Relaxed structures: TiFeO3

In TiFeO3, one Fe atom in 8 was replaced by Co, Ni or Ru. All runs used one cell of 40 atoms, in which the atoms and the lattice relaxed.

TiFeO3 (R-3), spin-polarized, relaxed in PBEsol:
{"group": "R-3", "cell": {"a": 5.019, "c": 13.858}, "sites": [["Fe", "6c", 0, 0, 0.1491], ["O", "18f", 0.0131, 0.697, 0.2532], ["Ti", "6c", 0, 0, 0.3516]]}

Co substituting for Fe in TiFeO3 (R-3), 1 in 8, spin-polarized, relaxed in PBEsol:
{"group": "R3", "cell": {"a": 10.027, "c": 13.873}, "sites": [["Co", "3a", 0, 0, 0.1524], ["Fe", "3a", 0, 0, 0.8508], ["Fe", "9b", 0.0011, 0.5007, 0.1489], ["Fe", "9b", 0.003, 0.502, 0.8507], ["O", "9b", 0.0061, 0.8483, 0.7466], ["O", "9b", 0.0067, 0.3485, 0.7467], ["O", "9b", 0.008, 0.8259, 0.0803], ["O", "9b", 0.0139, 0.1749, 0.5861], ["O", "9b", 0.0157, 0.6756, 0.5867], ["O", "9b", 0.1594, 0.0078, 0.2533], ["O", "9b", 0.1604, 0.4847, 0.5864], ["O", "9b", 0.1739, 0.6825, 0.0799], ["Ti", "3a", 0, 0, 0.3507], ["Ti", "3a", 0, 0, 0.6472], ["Ti", "9b", 0.001, 0.5005, 0.6483], ["Ti", "9b", 0.1665, 0.8325, 0.6858]]}

Co substituting for Fe in TiFeO3 (R-3), 1 in 8, spin-polarized, relaxed in r2SCAN+rVV10:
{"group": "R3", "cell": {"a": 10.109, "c": 13.797}, "sites": [["Co", "3a", 0, 0, 0.1491], ["Fe", "3a", 0, 0, 0.8511], ["Fe", "9b", 0.0012, 0.5017, 0.1486], ["Fe", "9b", 0.0012, 0.5004, 0.8518], ["O", "9b", 0.007, 0.3262, 0.0801], ["O", "9b", 0.0074, 0.8481, 0.7468], ["O", "9b", 0.0083, 0.8241, 0.0798], ["O", "9b", 0.0144, 0.1735, 0.5861], ["O", "9b", 0.0153, 0.6742, 0.587], ["O", "9b", 0.1594, 0.4846, 0.5864], ["O", "9b", 0.1595, 0.0074, 0.2533], ["O", "9b", 0.1748, 0.1584, 0.4135], ["Ti", "3a", 0, 0, 0.3497], ["Ti", "3a", 0, 0, 0.6487], ["Ti", "9b", 0.1664, 0.3335, 0.9818], ["Ti", "9b", 0.1668, 0.832, 0.6853]]}

Ni substituting for Fe in TiFeO3 (R-3), 1 in 8, spin-polarized, relaxed in PBEsol:
{"group": "R3", "cell": {"a": 10.03, "c": 13.861}, "sites": [["Fe", "3a", 0, 0, 0.8514], ["Fe", "9b", 0.0028, 0.5028, 0.1493], ["Fe", "9b", 0.1687, 0.8305, 0.1841], ["Ni", "3a", 0, 0, 0.1506], ["O", "9b", 0.0059, 0.8476, 0.7476], ["O", "9b", 0.0062, 0.3475, 0.7464], ["O", "9b", 0.0097, 0.8273, 0.0806], ["O", "9b", 0.0158, 0.675, 0.5873], ["O", "9b", 0.0158, 0.175, 0.5868], ["O", "9b", 0.1582, 0.0053, 0.2514], ["O", "9b", 0.1604, 0.4843, 0.5866], ["O", "9b", 0.1751, 0.1581, 0.4122], ["Ti", "3a", 0, 0, 0.3491], ["Ti", "3a", 0, 0, 0.6495], ["Ti", "9b", 0.0002, 0.4989, 0.6473], ["Ti", "9b", 0.1664, 0.8312, 0.6869]]}

Ru substituting for Fe in TiFeO3 (R-3), 1 in 8, spin-polarized, relaxed in PBEsol:
{"group": "R3", "cell": {"a": 10.041, "c": 13.896}, "sites": [["Fe", "3a", 0, 0, 0.8511], ["Fe", "9b", 0.0027, 0.503, 0.1497], ["Fe", "9b", 0.1675, 0.8291, 0.1829], ["O", "9b", 0.0055, 0.3479, 0.7459], ["O", "9b", 0.0063, 0.8477, 0.7474], ["O", "9b", 0.0072, 0.8282, 0.0804], ["O", "9b", 0.0152, 0.1745, 0.587], ["O", "9b", 0.0155, 0.6747, 0.5879], ["O", "9b", 0.1608, 0.4846, 0.5867], ["O", "9b", 0.1624, 0.0071, 0.2504], ["O", "9b", 0.1747, 0.1586, 0.412], ["Ru", "3a", 0, 0, 0.1582], ["Ti", "3a", 0, 0, 0.3486], ["Ti", "3a", 0, 0, 0.6501], ["Ti", "9b", 0.0011, 0.4991, 0.352], ["Ti", "9b", 0.0029, 0.5014, 0.6485]]}
